Relaxed structures: SiO2

In SiO2, every Si atom was replaced by Ti, Ge or Sn. Each began in the structure of SiO2, and the atoms and the lattice relaxed within its symmetry.

SiO2 (P3221), relaxed in PBE+D3(BJ) (VASP):
{"group": "P3_221", "cell": {"a": 4.923, "c": 5.429}, "sites": [["O", "6c", 0.1376, 0.7269, 0.5526], ["Si", "3a", 0, 0.4665, "1/3"]]}

SiO2 (P3221), relaxed in PBE (CP2K):
{"group": "P3_221", "cell": {"a": 4.968, "c": 5.473}, "sites": [["O", "6c", 0.145, 0.7331, 0.548], ["Si", "3a", 0, 0.4704, "1/3"]]}

GeO2 (P3221), relaxed in PBE (CP2K):
{"group": "P3_221", "cell": {"a": 5.053, "c": 5.769}, "sites": [["Ge", "3a", 0, 0.4527, "1/3"], ["O", "6c", 0.0906, 0.696, 0.5792]]}

SnO2 (P3221), relaxed in PBEsol (our DFT code):
{"group": "P3_221", "cell": {"a": 5.259, "c": 6.264}, "sites": [["O", "6c", 0.0487, 0.6694, 0.5885], ["Sn", "3a", 0, 0.4318, "1/3"]]}

SnO2 (P3221), relaxed in PBE+D3(BJ) (VASP):
{"group": "P3_221", "cell": {"a": 5.198, "c": 6.276}, "sites": [["O", "6c", 0.0336, 0.6637, 0.5897], ["Sn", "3a", 0, 0.4256, "1/3"]]}

SnO2 (P3221), relaxed in PBE (CP2K):
{"group": "P3_221", "cell": {"a": 5.412, "c": 6.374}, "sites": [["O", "6c", 0.0604, 0.6739, 0.5881], ["Sn", "3a", 0, 0.4369, "1/3"]]}
